Relaxed structures: Sc7AlN8

One point defect at a time was put into Sc7AlN8: N vacancy (site 1 of 4); Sc vacancy (site 1 of 5); Sc vacancy (site 3 of 5). The perfect cell has 32 atoms. Its lattice was held, and the atoms relaxed.

Sc7AlN8 (P2/m), relaxed in r2SCAN:
{"group": "P2/m", "cell": {"a": 5.456, "b": 3.145, "c": 10.423, "beta": 99.85}, "sites": [["Al", "1d", 0.5, 0, 0], ["N", "2m", 0.1317, 0, 0.8786], ["N", "2m", 0.376, 0, 0.6267], ["N", "2n", 0.1263, 0.5, 0.3727], ["N", "2n", 0.3828, 0.5, 0.1162], ["Sc", "1b", 0, 0.5, 0], ["Sc", "1c", 0, 0, 0.5], ["Sc", "1h", 0.5, 0.5, 0.5], ["Sc", "2m", 0.252, 0, 0.246], ["Sc", "2n", 0.2518, 0.5, 0.7543]]}

Sc7AlN8 (P2/m), relaxed in PBEsol:
{"group": "P2/m", "cell": {"a": 5.422, "b": 3.127, "c": 10.357, "beta": 99.82}, "sites": [["Al", "1d", 0.5, 0, 0], ["N", "2m", 0.1304, 0, 0.8782], ["N", "2m", 0.3757, 0, 0.6267], ["N", "2n", 0.1264, 0.5, 0.3728], ["N", "2n", 0.3826, 0.5, 0.1166], ["Sc", "1b", 0, 0.5, 0], ["Sc", "1c", 0, 0, 0.5], ["Sc", "1h", 0.5, 0.5, 0.5], ["Sc", "2m", 0.252, 0, 0.2459], ["Sc", "2n", 0.2511, 0.5, 0.7537]]}

A neutral N vacancy (site 1 of 4) in Sc7AlN8 (P2/m), 32-atom cell, relaxed in r2SCAN:
31
Lattice="0 -6.2902 0 5.4561 -3.1451 0.0096 -1.8006 3.1451 10.2661" pbc="T T T"
Sc 5.451 -7.857 0.029
Al 2.747 -6.29 0.037
Sc 5.451 -4.724 0.029
N 4.508 -6.29 1.242
N 1.883 -4.72 1.184
N 4.513 -3.145 1.247
N 1.883 -1.57 1.184
Sc 3.64 -7.858 2.521
Sc 0.927 -6.29 2.541
Sc 3.64 -4.722 2.521
Sc 0.922 -3.145 2.517
N 2.72 -6.29 3.85
N 0.02 -4.724 3.835
N 0.02 -1.566 3.835
N 2.729 -3.145 3.851
Sc 1.848 -4.681 5.091
Sc -0.902 -3.145 5.145
Sc 4.509 -3.145 5.093
Sc 1.848 -1.609 5.091
N 0.924 -3.145 6.443
N 3.636 -4.718 6.452
N 3.636 -1.572 6.452
Sc 2.733 -3.145 7.727
Sc 2.777 -6.29 7.8
Sc 0 -4.679 7.792
Sc 0 -1.611 7.792
N -0.872 -3.145 9.002
N -0.841 0 9.011
N 1.775 -4.729 9.07
N 1.775 -1.561 9.07
Al 0.926 0 10.263

A neutral N vacancy (site 1 of 4) in Sc7AlN8 (P2/m), 32-atom cell, relaxed in PBEsol:
31
Lattice="0 -6.2531 0 5.4225 -3.1266 0.0111 -1.7866 3.1266 10.2016" pbc="T T T"
Sc 5.417 -7.81 0.03
Al 2.727 -6.253 0.032
Sc 5.417 -4.696 0.03
N 4.488 -6.253 1.242
N 1.869 -4.692 1.183
N 4.491 -3.127 1.244
N 1.869 -1.561 1.183
Sc 3.621 -7.811 2.511
Sc 0.922 -6.253 2.523
Sc 3.621 -4.695 2.511
Sc 0.918 -3.127 2.501
N 2.706 -6.253 3.827
N 0.021 -4.697 3.813
N 2.715 -3.127 3.831
N 0.021 -1.556 3.813
Sc 1.838 -4.654 5.061
Sc -0.895 -3.127 5.113
Sc 4.484 -3.127 5.063
Sc 1.838 -1.599 5.061
N 3.615 -4.69 6.411
N 0.919 -3.127 6.402
N 3.615 -1.563 6.411
Sc 0 -4.652 7.737
Sc 2.718 -3.127 7.681
Sc 0 -1.602 7.737
Sc 2.76 0 7.753
N -0.868 -3.127 8.941
N 1.769 -4.701 9.009
N 1.769 -1.552 9.009
N -0.84 0 8.951
Al 0.923 0 10.201

A neutral Sc vacancy (site 1 of 5) in Sc7AlN8 (P2/m), 32-atom cell, spin-polarized, relaxed in r2SCAN:
31
Lattice="0 -6.2902 0 5.4561 -3.1451 0.0096 -1.8006 3.1451 10.2661" pbc="T T T"
Al 2.738 -6.29 0.054
N 1.859 -4.721 1.232
N 4.513 -3.145 1.24
N 1.859 -1.569 1.232
N 4.521 -6.29 1.269
Sc 3.634 -7.861 2.532
Sc 0.928 -6.29 2.519
Sc 3.634 -4.72 2.532
Sc 0.923 -3.145 2.514
N 0.016 -4.71 3.804
N 2.724 -3.145 3.812
N 0.016 -1.58 3.804
N 2.734 -6.29 3.85
Sc 4.561 -3.145 5.102
Sc 4.528 -6.29 5.206
Sc 1.843 -4.742 5.187
Sc 1.843 -1.548 5.187
N 0.834 0 6.349
N 3.686 -4.633 6.374
N 3.686 -1.657 6.374
N 0.931 -3.145 6.451
Sc 2.745 -3.145 7.725
Sc 0.043 -1.56 7.741
Sc 0.043 1.56 7.741
N -0.874 0 9.011
N -0.721 -3.145 9.109
N 1.705 -4.659 9.184
N 1.705 -1.632 9.184
Sc 3.625 -4.748 10.212
Sc 3.625 -1.542 10.212
Al 0.969 0 10.203

A neutral Sc vacancy (site 1 of 5) in Sc7AlN8 (P2/m), 32-atom cell, spin-polarized, relaxed in PBEsol (doubtful):
31
Lattice="0 -6.2531 0 5.4225 -3.1266 0.0111 -1.7866 3.1266 10.2016" pbc="T T T"
Al 2.71 -6.253 0.034
N 1.847 -4.689 1.231
N 4.495 -3.127 1.242
N 1.847 -1.565 1.231
N 4.505 -6.253 1.272
Sc 3.615 -7.813 2.518
Sc 0.926 -6.253 2.5
Sc 3.615 -4.693 2.518
Sc 0.919 -3.127 2.493
N 2.72 -6.253 3.828
N 0.019 -4.682 3.787
N 2.71 -3.127 3.794
N 0.019 -1.571 3.787
Sc 4.533 -3.127 5.076
Sc 4.503 -6.253 5.172
Sc 1.833 -4.713 5.155
Sc 1.833 -1.54 5.155
N 3.666 -4.608 6.334
N 3.666 -1.645 6.334
N 0.829 0 6.313
N 0.925 -3.127 6.411
Sc 2.725 -3.127 7.685
Sc 0.041 -1.554 7.694
Sc 0.041 1.554 7.694
N -0.871 0 8.951
N 1.705 -4.627 9.118
N -0.727 -3.127 9.052
N 1.705 -1.626 9.118
Sc 3.601 -4.724 10.145
Sc 3.601 -1.529 10.145
Al 0.965 0 10.137

A neutral Sc vacancy (site 3 of 5) in Sc7AlN8 (P2/m), 32-atom cell, spin-polarized, relaxed in r2SCAN:
{"group": "C2/m", "cell": {"a": 10.912, "b": 6.29, "c": 10.906, "beta": 109.68}, "sites": [["Al", "4e", 0.25, 0.25, 0], ["N", "4i", 0.1227, 0, 0.37], ["N", "4i", 0.1241, 0.5, 0.3728], ["N", "4i", 0.1309, 0.5, 0.8829], ["N", "4i", 0.14, 0, 0.8841], ["N", "8j", 0.1245, 0.2496, 0.6262], ["N", "8j", 0.1337, 0.2603, 0.124], ["Sc", "2b", 0, 0.5, 0], ["Sc", "2c", 0, 0, 0.5], ["Sc", "2d", 0, 0.5, 0.5], ["Sc", "4f", 0.25, 0.25, 0.5], ["Sc", "4i", 0.2448, 0, 0.2381], ["Sc", "4i", 0.2494, 0, 0.7491], ["Sc", "8j", 0.003, 0.2454, 0.7618]]}

A neutral Sc vacancy (site 3 of 5) in Sc7AlN8 (P2/m), 32-atom cell, spin-polarized, relaxed in PBEsol (doubtful):
{"group": "C2/m", "cell": {"a": 10.845, "b": 6.253, "c": 10.841, "beta": 109.71}, "sites": [["Al", "4e", 0.25, 0.25, 0], ["N", "4i", 0.1226, 0, 0.3703], ["N", "4i", 0.1239, 0.5, 0.3742], ["N", "4i", 0.1319, 0.5, 0.8836], ["N", "4i", 0.1385, 0, 0.8813], ["N", "8j", 0.1244, 0.2504, 0.6253], ["N", "8j", 0.1328, 0.2614, 0.1257], ["Sc", "2b", 0, 0.5, 0], ["Sc", "2c", 0, 0, 0.5], ["Sc", "2d", 0, 0.5, 0.5], ["Sc", "4f", 0.25, 0.25, 0.5], ["Sc", "4i", 0.2431, 0, 0.2372], ["Sc", "4i", 0.2499, 0.5, 0.2494], ["Sc", "8j", 0.0038, 0.244, 0.7632]]}
